Magnetic moments of La12Ni6Cd (Im-3)

The starting structure is that of Nd12Co6Sn (Im-3), with Co replaced by Ni, Nd replaced by La, and Sn replaced by Cd.

VASP relaxed the atoms and the lattice in PBE, with PBE PAW potentials (Ni_pv, Cd, La), a 520 eV cutoff, Gaussian smearing of 0.1 eV and 4×4×4 k-points along the computed cell's own vectors. The spins are collinear and spin–orbit coupling is left out, so no moment has an orbital part. An atom's moment is the part within a sphere round it, so the atoms' moments needn't add up to the cell's.

Computing times, on virtual CPUs of a shared server
Method | k-points | Work | Runs | Total CPU time
PBE (VASP) | 4×4×4 | 1 cell of 19 atoms, relaxed | 4 | 9.6 h
A total includes any relaxation, mostly from another method's geometry, and further runs for band edges, spin states, other properties or references, whose cells and meshes can differ.

The PBE formation energy is against the pure elements, each relaxed by the same method, and has no fitted corrections. In a test on known compounds, such values lay typically 0.05 eV per atom from measured enthalpies, and over 0.18 in one case of ten. It doesn't show whether the crystal is stable against other compounds.

Property | Method and value
Net spin moment of the 19-atom cell | PBE gives 0.00 μB
Formation energy | PBE gives −0.278 eV/atom
Volume | PBE gives 28.10 Å³ per atom

In PBE the state given has no atom with a moment of 0.1 μB or more, and no gap or one of under 0.1 eV. Its spins started with sizes of 1.5 μB on Ni. The crystal was first relaxed from a start with parallel spins, and two other patterns of signs were then tried at that geometry. Both ended with much the same moments as the first. An order that wasn't tried may lie lower. The relaxation kept the symmetry of the atoms and their starting spins. Any distortions of under 0.02 Å were then averaged out.

The crystal is cubic, Im-3 (No. 204), with a = 10.221 Å. These and the sites are of the conventional cell, and the computed one has 19 atoms.

Element | Site | Position | Spin moment in PBE (μB)
Ni | 12e | 0, 1/2, 0.1250 | 0.00
Cd | 2a | 0, 0, 0 | 0.00
La | 24g | 0, 0.1832, 0.3099 | 0.00